Relaxed structures: MgIrRuCoC

In MgIrRuCoC, every Co atom was replaced by Mn, Fe or Ni. Each began in the structure of MgIrRuCoC, and the atoms and the lattice relaxed within its symmetry.

MgIrRuCoC (Pmmm), relaxed in r2SCAN (our DFT code):
{"group": "Pmmm", "cell": {"a": 3.755, "b": 4.02, "c": 4.063}, "sites": [["C", "1h", 0.5, 0.5, 0.5], ["Co", "1g", 0, 0.5, 0.5], ["Ir", "1d", 0.5, 0, 0.5], ["Mg", "1a", 0, 0, 0], ["Ru", "1f", 0.5, 0.5, 0]]}

MgIrRuCoC (Pmmm), relaxed in PBEsol (our DFT code):
{"group": "Pmmm", "cell": {"a": 3.752, "b": 4.007, "c": 4.037}, "sites": [["C", "1h", 0.5, 0.5, 0.5], ["Co", "1g", 0, 0.5, 0.5], ["Ir", "1d", 0.5, 0, 0.5], ["Mg", "1a", 0, 0, 0], ["Ru", "1f", 0.5, 0.5, 0]]}

MgIrRuCoC (Pmmm), relaxed in LDA (VASP):
{"group": "Pmmm", "cell": {"a": 3.722, "b": 4.001, "c": 4.013}, "sites": [["C", "1h", 0.5, 0.5, 0.5], ["Co", "1g", 0, 0.5, 0.5], ["Ir", "1d", 0.5, 0, 0.5], ["Mg", "1a", 0, 0, 0], ["Ru", "1f", 0.5, 0.5, 0]]}

MgIrRuCoC (Pmmm), relaxed in r2SCAN+rVV10 (our DFT code):
{"group": "Pmmm", "cell": {"a": 3.744, "b": 4.012, "c": 4.054}, "sites": [["C", "1h", 0.5, 0.5, 0.5], ["Co", "1g", 0, 0.5, 0.5], ["Ir", "1d", 0.5, 0, 0.5], ["Mg", "1a", 0, 0, 0], ["Ru", "1f", 0.5, 0.5, 0]]}

MgIrRuCoC (Pmmm), relaxed in OFR2 (VASP):
{"group": "Pmmm", "cell": {"a": 3.751, "b": 4.031, "c": 4.048}, "sites": [["C", "1h", 0.5, 0.5, 0.5], ["Co", "1g", 0, 0.5, 0.5], ["Ir", "1d", 0.5, 0, 0.5], ["Mg", "1a", 0, 0, 0], ["Ru", "1f", 0.5, 0.5, 0]]}

MgIrRuCoC (Pmmm), relaxed in HSE06 (our DFT code):
{"group": "Pmmm", "cell": {"a": 3.744, "b": 3.985, "c": 4.044}, "sites": [["C", "1h", 0.5, 0.5, 0.5], ["Co", "1g", 0, 0.5, 0.5], ["Ir", "1d", 0.5, 0, 0.5], ["Mg", "1a", 0, 0, 0], ["Ru", "1f", 0.5, 0.5, 0]]}

MgIrRuMnC (Pmmm), spin-polarized, not the ground state, relaxed in PBEsol (our DFT code):
{"group": "Pmmm", "cell": {"a": 3.844, "b": 4.037, "c": 4.046}, "sites": [["C", "1h", 0.5, 0.5, 0.5], ["Ir", "1d", 0.5, 0, 0.5], ["Mg", "1a", 0, 0, 0], ["Mn", "1g", 0, 0.5, 0.5], ["Ru", "1f", 0.5, 0.5, 0]]}

MgIrRuMnC (Pmmm), spin-polarized, not the ground state, relaxed in LDA (VASP):
{"group": "Pmmm", "cell": {"a": 3.795, "b": 4.015, "c": 4.024}, "sites": [["C", "1h", 0.5, 0.5, 0.5], ["Ir", "1f", 0.5, 0.5, 0], ["Mg", "1a", 0, 0, 0], ["Mn", "1g", 0, 0.5, 0.5], ["Ru", "1d", 0.5, 0, 0.5]]}

MgIrRuMnC (Pmmm), spin-polarized, not the ground state, relaxed in r2SCAN+rVV10 (our DFT code):
{"group": "Pmmm", "cell": {"a": 3.944, "b": 4.069, "c": 4.07}, "sites": [["C", "1h", 0.5, 0.5, 0.5], ["Ir", "1f", 0.5, 0.5, 0], ["Mg", "1a", 0, 0, 0], ["Mn", "1g", 0, 0.5, 0.5], ["Ru", "1d", 0.5, 0, 0.5]]}

MgIrRuMnC (Pmmm), spin-polarized, not the ground state, relaxed in OFR2 (VASP):
{"group": "Pmmm", "cell": {"a": 3.9, "b": 4.059, "c": 4.083}, "sites": [["C", "1h", 0.5, 0.5, 0.5], ["Ir", "1f", 0.5, 0.5, 0], ["Mg", "1a", 0, 0, 0], ["Mn", "1g", 0, 0.5, 0.5], ["Ru", "1d", 0.5, 0, 0.5]]}

MgIrRuMnC (Pmmm), spin-polarized, not the ground state, relaxed in HSE06 (our DFT code):
{"group": "Pmmm", "cell": {"a": 4.011, "b": 4.057, "c": 4.067}, "sites": [["C", "1h", 0.5, 0.5, 0.5], ["Ir", "1f", 0.5, 0.5, 0], ["Mg", "1a", 0, 0, 0], ["Mn", "1g", 0, 0.5, 0.5], ["Ru", "1d", 0.5, 0, 0.5]]}

MgIrRuFeC (Pmmm), spin-polarized, not the ground state, relaxed in PBEsol (our DFT code):
{"group": "Pmmm", "cell": {"a": 3.779, "b": 4.035, "c": 4.039}, "sites": [["C", "1h", 0.5, 0.5, 0.5], ["Fe", "1g", 0, 0.5, 0.5], ["Ir", "1d", 0.5, 0, 0.5], ["Mg", "1a", 0, 0, 0], ["Ru", "1f", 0.5, 0.5, 0]]}

MgIrRuFeC (Pmmm), spin-polarized, not the ground state, relaxed in LDA (VASP) (doubtful):
{"group": "Pmmm", "cell": {"a": 3.747, "b": 4.009, "c": 4.012}, "sites": [["C", "1h", 0.5, 0.5, 0.5], ["Fe", "1g", 0, 0.5, 0.5], ["Ir", "1f", 0.5, 0.5, 0], ["Mg", "1a", 0, 0, 0], ["Ru", "1d", 0.5, 0, 0.5]]}

MgIrRuFeC (Pmmm), spin-polarized, not the ground state, relaxed in r2SCAN+rVV10 (our DFT code):
{"group": "Pmmm", "cell": {"a": 3.876, "b": 4.049, "c": 4.055}, "sites": [["C", "1h", 0.5, 0.5, 0.5], ["Fe", "1g", 0, 0.5, 0.5], ["Ir", "1f", 0.5, 0.5, 0], ["Mg", "1a", 0, 0, 0], ["Ru", "1d", 0.5, 0, 0.5]]}

MgIrRuFeC (Pmmm), spin-polarized, not the ground state, relaxed in HSE06 (our DFT code):
{"group": "Pmmm", "cell": {"a": 3.932, "b": 4.041, "c": 4.056}, "sites": [["C", "1h", 0.5, 0.5, 0.5], ["Fe", "1g", 0, 0.5, 0.5], ["Ir", "1d", 0.5, 0, 0.5], ["Mg", "1a", 0, 0, 0], ["Ru", "1f", 0.5, 0.5, 0]]}

MgIrRuNiC (Pmmm), relaxed in PBEsol (our DFT code):
{"group": "Pmmm", "cell": {"a": 3.793, "b": 4.024, "c": 4.026}, "sites": [["C", "1h", 0.5, 0.5, 0.5], ["Ir", "1d", 0.5, 0, 0.5], ["Mg", "1a", 0, 0, 0], ["Ni", "1g", 0, 0.5, 0.5], ["Ru", "1f", 0.5, 0.5, 0]]}

MgIrRuNiC (Pmmm), relaxed in LDA (VASP):
{"group": "Pmmm", "cell": {"a": 3.758, "b": 4.002, "c": 4.019}, "sites": [["C", "1h", 0.5, 0.5, 0.5], ["Ir", "1f", 0.5, 0.5, 0], ["Mg", "1a", 0, 0, 0], ["Ni", "1g", 0, 0.5, 0.5], ["Ru", "1d", 0.5, 0, 0.5]]}

MgIrRuNiC (Pmmm), relaxed in r2SCAN+rVV10 (our DFT code):
{"group": "Pmmm", "cell": {"a": 3.783, "b": 4.033, "c": 4.04}, "sites": [["C", "1h", 0.5, 0.5, 0.5], ["Ir", "1d", 0.5, 0, 0.5], ["Mg", "1a", 0, 0, 0], ["Ni", "1g", 0, 0.5, 0.5], ["Ru", "1f", 0.5, 0.5, 0]]}

MgIrRuNiC (Pmmm), relaxed in OFR2 (VASP):
{"group": "Pmmm", "cell": {"a": 3.79, "b": 4.035, "c": 4.052}, "sites": [["C", "1h", 0.5, 0.5, 0.5], ["Ir", "1f", 0.5, 0.5, 0], ["Mg", "1a", 0, 0, 0], ["Ni", "1g", 0, 0.5, 0.5], ["Ru", "1d", 0.5, 0, 0.5]]}

MgIrRuNiC (Pmmm), relaxed in HSE06 (our DFT code):
{"group": "Pmmm", "cell": {"a": 3.797, "b": 4.008, "c": 4.03}, "sites": [["C", "1h", 0.5, 0.5, 0.5], ["Ir", "1f", 0.5, 0.5, 0], ["Mg", "1a", 0, 0, 0], ["Ni", "1g", 0, 0.5, 0.5], ["Ru", "1d", 0.5, 0, 0.5]]}
